Relaxed structures: SrWGaO5

Films of SrWGaO5 were cut with (010) or (110) faces. Each has the bulk's composition, and bare surfaces. Indices refer to the conventional cell of the ordered crystal (C2/c). The in-plane lattice was held at the bulk's, and all atoms relaxed.

SrWGaO5 (C2/c), relaxed in PBEsol:
{"group": "C2/c", "cell": {"a": 6.869, "b": 9.129, "c": 7.457, "beta": 114.28}, "sites": [["Ga", "4e", 0, 0.3112, 0.25], ["O", "4e", 0, 0.0474, 0.75], ["O", "8f", 0.0974, 0.2043, 0.0936], ["O", "8f", 0.2016, 0.4423, 0.4125], ["Sr", "4e", 0, 0.3257, 0.75], ["W", "4a", 0, 0, 0]]}

The (010) surface of SrWGaO5 (C2/c), 9.1 Å film, relaxed in r2SCAN:
32
Lattice="7.451 0.0132 0 -2.8118 6.2734 0 0 0 21.2953" pbc="T T F"
Ga 5.588 0.01 6.466
O 1.953 2.429 6.626
O -1.039 3.851 6.626
Sr 1.863 0.003 6.931
O 6.219 1.308 7.821
O 2.146 4.985 7.821
O 4.182 3.147 7.947
W -1.387 3.149 8.211
W 2.301 3.131 8.211
O 0.457 3.14 8.825
O 2.442 1.283 8.939
O -1.528 4.997 8.939
Sr 5.588 0.01 9.968
Ga 1.863 0.003 10.179
O 5.632 2.576 10.173
O 2.733 3.717 10.173
O 0.413 0.574 11.122
Ga 4.182 3.147 11.117
O 0.501 5.706 11.122
Sr 0.457 3.14 11.327
O 3.603 1.867 12.356
O 4.762 4.426 12.356
O 5.588 0.01 12.47
W 3.744 0.019 13.084
W 4.621 6.274 13.084
O 1.863 0.003 13.349
O -0.174 1.841 13.474
O 1.087 4.439 13.474
Sr 4.182 3.147 14.365
O 4.092 0.721 14.669
O 4.273 5.573 14.669
Ga 0.457 3.14 14.829

The (010) surface of SrWGaO5 (C2/c), 9.1 Å film, relaxed in PBEsol:
32
Lattice="7.4589 0.0006 0 -2.8253 6.261 0 0 0 21.2953" pbc="T T F"
Ga 5.594 0 6.456
O 1.957 2.398 6.63
O -1.053 3.863 6.63
Sr 1.865 0 6.971
O 6.223 1.296 7.827
O 2.14 4.965 7.827
O 4.182 3.131 7.962
W -1.394 3.145 8.218
W 2.298 3.116 8.218
O 0.452 3.131 8.827
O 2.442 1.275 8.95
O -1.538 4.986 8.95
Sr 5.594 0 9.971
Ga 1.865 0 10.199
O 5.646 2.551 10.176
O 2.717 3.711 10.176
O 0.4 0.58 11.119
Ga 4.182 3.131 11.097
O 0.504 5.681 11.119
Sr 0.452 3.131 11.324
O 3.605 1.856 12.345
O 4.758 4.406 12.345
O 5.594 0 12.468
W 3.748 0.015 13.077
W 4.615 6.247 13.077
O 1.865 0 13.333
O -0.177 1.835 13.469
O 1.081 4.427 13.469
Sr 4.182 3.131 14.325
O 4.089 0.733 14.665
O 4.274 5.529 14.665
Ga 0.452 3.131 14.84

The (110) surface of SrWGaO5 (C2/c), 10.3 Å film, relaxed in r2SCAN:
32
Lattice="7.451 0.0075 0 -1.4059 5.5472 0 0 0 21.8399" pbc="T T F"
O 1.5 0.845 6.59
O 5.173 2.636 6.623
Sr 5.406 5.032 6.816
O 0.842 3.605 7.068
Ga 1.307 5.344 7.492
O 4.497 0.063 7.723
W 1.213 2.105 8.094
O 6.914 1.488 8.325
W 4.986 1.993 8.272
O 3.078 2.395 8.35
O 5.453 3.869 9.032
O 1.808 0.241 9.175
O 0.969 3.096 9.841
Ga -0.451 4.287 9.924
Sr 3.189 4.422 10.063
O 4.969 1.312 10.164
O -0.729 4.684 11.676
Sr 1.051 1.575 11.777
Ga 4.691 1.709 11.916
O 3.271 2.9 11.999
O 3.838 0.209 12.665
O 6.238 2.135 12.808
O 1.162 3.601 13.49
O 4.778 4.516 13.515
W -0.746 4.003 13.568
W 3.027 3.892 13.746
O 1.149 0.387 14.117
Ga 2.933 0.653 14.348
O 3.398 2.392 14.772
Sr 6.285 0.972 15.024
O 6.518 3.369 15.217
O 2.74 5.152 15.25

The (110) surface of SrWGaO5 (C2/c), 10.3 Å film, relaxed in PBEsol:
32
Lattice="7.4589 0.0003 0 -1.4127 5.5344 0 0 0 21.8399" pbc="T T F"
O 1.469 0.812 6.597
O 5.184 2.647 6.634
Sr 5.402 5.015 6.854
O 0.86 3.56 7.072
Ga 1.298 5.312 7.488
O 4.506 0.07 7.727
W 1.21 2.066 8.117
O 6.899 1.492 8.334
W 4.981 1.98 8.278
O 3.086 2.377 8.342
O 5.431 3.848 9.05
O 1.801 0.254 9.193
O 0.973 3.086 9.855
Ga -0.46 4.268 9.928
Sr 3.168 4.401 10.054
O 4.966 1.29 10.157
O -0.727 4.687 11.683
Sr 1.071 1.576 11.786
Ga 4.699 1.709 11.912
O 3.266 2.891 11.985
O 3.851 0.189 12.647
O 6.267 2.129 12.79
O 1.153 3.6 13.498
O 4.799 4.485 13.506
W -0.742 3.997 13.562
W 3.029 3.912 13.723
O 1.145 0.373 14.113
Ga 2.941 0.666 14.352
O 3.379 2.417 14.767
Sr 6.296 0.963 14.986
O 6.514 3.331 15.206
O 2.77 5.165 15.243
